Relaxed structures: SbSe2

In a sheet of SbSe2, one Sb atom in 12 was replaced by Si, Sn or Bi. All runs used one cell of 36 atoms, in which the atoms and the in-plane lattice relaxed.

A sheet of SbSe2, relaxed in r2SCAN:
36
Lattice="-11.584 -6.688 0 11.584 -6.688 0 0 0 16.4071" pbc="T T F"
Se -3.861 -8.917 6.551
Se 0 -8.917 6.551
Se 3.861 -8.917 6.551
Se -9.653 -5.573 6.551
Se -5.792 -5.573 6.551
Se -1.931 -5.573 6.551
Se 1.931 -5.573 6.551
Se 5.792 -5.573 6.551
Se 9.653 -5.573 6.551
Se -3.861 -2.229 6.551
Se 0 -2.229 6.551
Se 3.861 -2.229 6.551
Sb -1.931 -10.032 8.204
Sb 1.931 -10.032 8.204
Sb -7.723 -6.688 8.204
Sb -3.861 -6.688 8.204
Sb 0 -6.688 8.204
Sb 3.861 -6.688 8.204
Sb 7.723 -6.688 8.204
Sb -5.792 -3.344 8.204
Sb -1.931 -3.344 8.204
Sb 1.931 -3.344 8.204
Sb 5.792 -3.344 8.204
Sb 0 0 8.204
Se 0 -11.147 9.856
Se -5.792 -7.803 9.856
Se -1.931 -7.803 9.856
Se 1.931 -7.803 9.856
Se 5.792 -7.803 9.856
Se -7.723 -4.459 9.856
Se -3.861 -4.459 9.856
Se 0 -4.459 9.856
Se 3.861 -4.459 9.856
Se 7.723 -4.459 9.856
Se -1.931 -1.115 9.856
Se 1.931 -1.115 9.856

A sheet of SbSe2, relaxed in PBEsol:
36
Lattice="-11.4536 -6.6128 0 11.4536 -6.6128 0 0 0 16.4071" pbc="T T F"
Se -3.818 -8.817 6.541
Se 0 -8.817 6.541
Se 3.818 -8.817 6.541
Se -9.545 -5.511 6.541
Se -5.727 -5.511 6.541
Se -1.909 -5.511 6.541
Se 1.909 -5.511 6.541
Se 5.727 -5.511 6.541
Se 9.545 -5.511 6.541
Se -3.818 -2.204 6.541
Se 0 -2.204 6.541
Se 3.818 -2.204 6.541
Sb -1.909 -9.919 8.204
Sb 1.909 -9.919 8.204
Sb -7.636 -6.613 8.204
Sb -3.818 -6.613 8.204
Sb 0 -6.613 8.204
Sb 3.818 -6.613 8.204
Sb 7.636 -6.613 8.204
Sb -5.727 -3.306 8.204
Sb -1.909 -3.306 8.204
Sb 1.909 -3.306 8.204
Sb 5.727 -3.306 8.204
Sb 0 0 8.204
Se 0 -11.021 9.866
Se -5.727 -7.715 9.866
Se -1.909 -7.715 9.866
Se 1.909 -7.715 9.866
Se 5.727 -7.715 9.866
Se -7.636 -4.409 9.866
Se -3.818 -4.409 9.866
Se 0 -4.408 9.866
Se 3.818 -4.409 9.866
Se 7.636 -4.409 9.866
Se -1.909 -1.102 9.866
Se 1.909 -1.102 9.866

Si substituting for Sb in a sheet of SbSe2, 1 in 12, relaxed in r2SCAN:
36
Lattice="-11.524 -6.6534 0 11.524 -6.6534 0 0 0 16.4071" pbc="T T F"
Se -3.803 -8.928 6.548
Se 3.803 -8.928 6.548
Se -5.83 -5.549 6.548
Se -1.891 -5.483 6.548
Se 1.891 -5.483 6.548
Se 5.83 -5.549 6.548
Se 0 -8.89 6.554
Se -3.825 -2.209 6.554
Se 3.825 -2.209 6.554
Se -9.834 -5.677 6.685
Se 9.834 -5.677 6.685
Se 0 -1.952 6.685
Sb -1.903 -10.011 8.204
Sb 1.903 -10.011 8.204
Sb -7.718 -6.653 8.204
Sb -3.841 -6.653 8.204
Sb 0 -6.653 8.204
Sb 3.841 -6.653 8.204
Sb 7.718 -6.653 8.204
Sb -5.762 -3.327 8.204
Sb -1.903 -3.296 8.204
Sb 1.903 -3.296 8.204
Sb 5.762 -3.327 8.204
Si 0 0 8.204
Se 0 -11.355 9.722
Se -1.69 -0.976 9.722
Se 1.69 -0.976 9.722
Se -5.83 -7.758 9.859
Se -1.891 -7.824 9.859
Se 1.891 -7.824 9.859
Se 5.83 -7.758 9.859
Se -7.699 -4.445 9.853
Se -3.803 -4.379 9.859
Se 0 -4.417 9.853
Se 3.803 -4.379 9.859
Se 7.699 -4.445 9.853

Si substituting for Sb in a sheet of SbSe2, 1 in 12, relaxed in PBEsol:
36
Lattice="-11.4008 -6.5822 0 11.4008 -6.5822 0 0 0 16.4071" pbc="T T F"
Se -3.781 -8.819 6.541
Se 0 -8.778 6.543
Se 3.781 -8.819 6.541
Se -5.747 -5.48 6.541
Se 5.747 -5.48 6.541
Se -1.872 -5.447 6.541
Se 1.872 -5.447 6.541
Se -3.799 -2.193 6.543
Se 3.799 -2.193 6.543
Se -9.737 -5.622 6.672
Se 9.737 -5.622 6.672
Se 0 -1.921 6.672
Sb -1.882 -9.905 8.204
Sb 1.882 -9.905 8.204
Sb -7.637 -6.582 8.204
Sb -3.8 -6.582 8.204
Sb 0 -6.582 8.204
Sb 3.8 -6.582 8.204
Sb 7.637 -6.582 8.204
Sb -5.7 -3.291 8.204
Sb -1.882 -3.259 8.204
Sb 1.882 -3.259 8.204
Sb 5.7 -3.291 8.204
Si 0 0 8.204
Se 0 -11.244 9.735
Se -1.663 -0.96 9.735
Se 1.663 -0.96 9.735
Se -5.747 -7.684 9.866
Se -1.872 -7.717 9.866
Se 1.872 -7.717 9.866
Se 5.747 -7.684 9.866
Se -7.602 -4.389 9.864
Se 0 -4.386 9.864
Se 7.602 -4.389 9.864
Se -3.781 -4.345 9.866
Se 3.781 -4.345 9.866

Sn substituting for Sb in a sheet of SbSe2, 1 in 12, relaxed in r2SCAN:
36
Lattice="-11.5856 -6.6889 0 11.5856 -6.6889 0 0 0 16.4071" pbc="T T F"
Se -3.876 -8.924 6.546
Se 3.876 -8.924 6.546
Se -5.79 -5.559 6.546
Se -1.919 -5.584 6.546
Se 1.919 -5.584 6.546
Se 5.79 -5.559 6.546
Se 0 -8.923 6.554
Se -9.694 -5.597 6.596
Se 9.694 -5.597 6.596
Se -3.858 -2.228 6.554
Se 0 -2.184 6.596
Se 3.858 -2.228 6.554
Sb -1.934 -10.028 8.204
Sb 1.934 -10.028 8.204
Sb -7.718 -6.689 8.204
Sb -3.862 -6.689 8.204
Sb 0 -6.689 8.204
Sb 3.862 -6.689 8.204
Sb 7.718 -6.689 8.204
Sb -5.793 -3.344 8.204
Sb -1.934 -3.35 8.204
Sb 1.934 -3.35 8.204
Sb 5.793 -3.344 8.204
Sn 0 0 8.204
Se 0 -11.194 9.811
Se -1.891 -1.092 9.811
Se 1.891 -1.092 9.811
Se -5.79 -7.819 9.861
Se -1.919 -7.794 9.861
Se 1.919 -7.794 9.861
Se 5.79 -7.819 9.861
Se -7.727 -4.461 9.853
Se -3.876 -4.454 9.861
Se 0 -4.455 9.853
Se 3.876 -4.454 9.861
Se 7.727 -4.461 9.853

Sn substituting for Sb in a sheet of SbSe2, 1 in 12, relaxed in PBEsol:
36
Lattice="-11.4592 -6.616 0 11.4592 -6.616 0 0 0 16.4071" pbc="T T F"
Se -3.828 -8.821 6.538
Se 0 -8.832 6.546
Se 3.828 -8.821 6.538
Se -5.725 -5.506 6.538
Se -1.906 -5.521 6.538
Se 1.906 -5.521 6.538
Se 5.725 -5.506 6.538
Se -3.811 -2.2 6.546
Se 3.811 -2.2 6.546
Se -9.582 -5.532 6.584
Se 9.582 -5.532 6.584
Se 0 -2.168 6.584
Sb -1.914 -9.918 8.204
Sb 1.914 -9.918 8.204
Sb -7.632 -6.616 8.204
Sb -3.82 -6.616 8.204
Sb 0 -6.616 8.204
Sb 3.82 -6.616 8.204
Sb 7.632 -6.616 8.204
Sb -5.73 -3.308 8.204
Sb -1.914 -3.314 8.204
Sb 1.914 -3.314 8.204
Sb 5.73 -3.308 8.204
Sn 0 0 8.204
Se 0 -11.064 9.824
Se -1.877 -1.084 9.824
Se 1.877 -1.084 9.824
Se -5.725 -7.726 9.869
Se -1.906 -7.711 9.869
Se 1.906 -7.711 9.869
Se 5.725 -7.726 9.869
Se -7.648 -4.416 9.861
Se -3.828 -4.411 9.869
Se 0 -4.4 9.861
Se 3.828 -4.411 9.869
Se 7.648 -4.416 9.861

Bi substituting for Sb in a sheet of SbSe2, 1 in 12, relaxed in r2SCAN:
36
Lattice="-11.636 -6.7181 0 11.636 -6.7181 0 0 0 16.4071" pbc="T T F"
Se -9.567 -5.524 6.536
Se 9.567 -5.524 6.536
Se 0 -2.389 6.536
Se 0 -9.002 6.557
Se -3.861 -8.902 6.561
Se 3.861 -8.902 6.561
Se -5.779 -5.641 6.561
Se -1.996 -5.611 6.561
Se 1.996 -5.611 6.561
Se 5.779 -5.641 6.561
Se -3.84 -2.217 6.557
Se 3.84 -2.217 6.557
Sb -1.944 -10.069 8.204
Sb 1.944 -10.069 8.204
Sb -7.748 -6.718 8.204
Sb -3.879 -6.718 8.204
Sb 0 -6.718 8.204
Sb 3.879 -6.718 8.204
Sb 7.748 -6.718 8.204
Sb -5.818 -3.359 8.204
Sb -1.944 -3.367 8.204
Sb 1.944 -3.367 8.204
Sb 5.818 -3.359 8.204
Bi 0 0 8.204
Se -5.779 -7.795 9.846
Se -1.996 -7.825 9.846
Se 1.996 -7.825 9.846
Se 5.779 -7.795 9.846
Se -3.861 -4.534 9.846
Se 3.861 -4.534 9.846
Se 0 -11.047 9.871
Se -7.796 -4.501 9.85
Se 7.796 -4.501 9.85
Se 0 -4.434 9.85
Se -2.069 -1.194 9.871
Se 2.069 -1.194 9.871

Bi substituting for Sb in a sheet of SbSe2, 1 in 12, relaxed in PBEsol:
36
Lattice="-11.4949 -6.6366 0 11.4949 -6.6366 0 0 0 16.4071" pbc="T T F"
Se 0 -8.87 6.547
Se -9.457 -5.46 6.518
Se 9.457 -5.46 6.518
Se 0 -2.353 6.518
Se -3.813 -2.201 6.547
Se 3.813 -2.201 6.547
Se -3.832 -8.808 6.552
Se 3.832 -8.808 6.552
Se -5.712 -5.55 6.552
Se -1.951 -5.551 6.552
Se 1.951 -5.551 6.552
Se 5.712 -5.55 6.552
Sb -1.919 -9.949 8.204
Sb 1.919 -9.949 8.204
Sb -7.656 -6.637 8.204
Sb -3.832 -6.637 8.204
Sb 0 -6.637 8.204
Sb 3.832 -6.637 8.204
Sb 7.656 -6.637 8.204
Sb -5.747 -3.318 8.204
Sb -1.919 -3.324 8.204
Sb 1.919 -3.324 8.204
Sb 5.747 -3.318 8.204
Bi 0 0 8.204
Se 0 -10.92 9.889
Se -5.712 -7.723 9.856
Se -1.951 -7.722 9.856
Se 1.951 -7.722 9.856
Se 5.712 -7.723 9.856
Se -3.832 -4.465 9.856
Se 3.832 -4.465 9.856
Se -7.682 -4.435 9.86
Se 0 -4.403 9.86
Se 7.682 -4.435 9.86
Se -2.038 -1.177 9.889
Se 2.038 -1.177 9.889
